Relaxed structures: NaMnO2

In NaMnO2, one Mn atom in 8 was replaced by Ti or Pt. All runs used one cell of 32 atoms, in which the atoms and the lattice relaxed.

NaMnO2 (P-1), spin-polarized, relaxed in PBE (VASP):
{"group": "P-1", "cell": {"a": 2.859, "b": 3.256, "c": 5.578, "alpha": 79.15, "beta": 75.29, "gamma": 64.02}, "sites": [["Mn", "1a", 0, 0, 0], ["Na", "1h", 0.5, 0.5, 0.5], ["O", "2i", 0.3001, 0.1904, 0.2071]]}

Ti substituting for Mn in NaMnO2 (P-1), 1 in 8, spin-polarized, relaxed in PBE (VASP):
{"group": "P-1", "cell": {"a": 6.99, "b": 7.606, "c": 7.806, "alpha": 64.53, "beta": 78.41, "gamma": 73.04}, "sites": [["Mn", "1h", 0.5, 0.5, 0.5], ["Mn", "2i", 0.1244, 0.8781, 0.3782], ["Mn", "2i", 0.2519, 0.7536, 0.7486], ["Mn", "2i", 0.3764, 0.6295, 0.1263], ["Na", "2i", 0.064, 0.4385, 0.6822], ["Na", "2i", 0.1882, 0.315, 0.0633], ["Na", "2i", 0.3142, 0.1868, 0.4354], ["Na", "2i", 0.4387, 0.0639, 0.811], ["O", "2i", 0.009, 0.7843, 0.6413], ["O", "2i", 0.1154, 0.0937, 0.7291], ["O", "2i", 0.119, 0.6999, 0.016], ["O", "2i", 0.2401, 0.9723, 0.1115], ["O", "2i", 0.2632, 0.5323, 0.3882], ["O", "2i", 0.3672, 0.8394, 0.4827], ["O", "2i", 0.3827, 0.4132, 0.7653], ["O", "2i", 0.4917, 0.7146, 0.8653], ["Ti", "1a", 0, 0, 0]]}

Pt substituting for Mn in NaMnO2 (P-1), 1 in 8, spin-polarized, relaxed in PBE (VASP):
{"group": "P-1", "cell": {"a": 6.92, "b": 7.778, "c": 8.074, "alpha": 63.7, "beta": 76.08, "gamma": 79.09}, "sites": [["Mn", "1h", 0.5, 0.5, 0.5], ["Mn", "2i", 0.128, 0.3942, 0.8588], ["Mn", "2i", 0.2449, 0.7605, 0.7607], ["Mn", "2i", 0.3624, 0.1258, 0.6549], ["Na", "2i", 0.0614, 0.6921, 0.4354], ["Na", "2i", 0.1887, 0.0552, 0.3122], ["Na", "2i", 0.3154, 0.4244, 0.196], ["Na", "2i", 0.4315, 0.8039, 0.0685], ["O", "2i", 0.0106, 0.6507, 0.7758], ["O", "2i", 0.1146, 0.7158, 0.095], ["O", "2i", 0.1583, 0.0218, 0.6153], ["O", "2i", 0.2547, 0.1275, 0.9214], ["O", "2i", 0.259, 0.3921, 0.5328], ["O", "2i", 0.3625, 0.4959, 0.843], ["O", "2i", 0.397, 0.7633, 0.3828], ["O", "2i", 0.4767, 0.8658, 0.7503], ["Pt", "1a", 0, 0, 0]]}
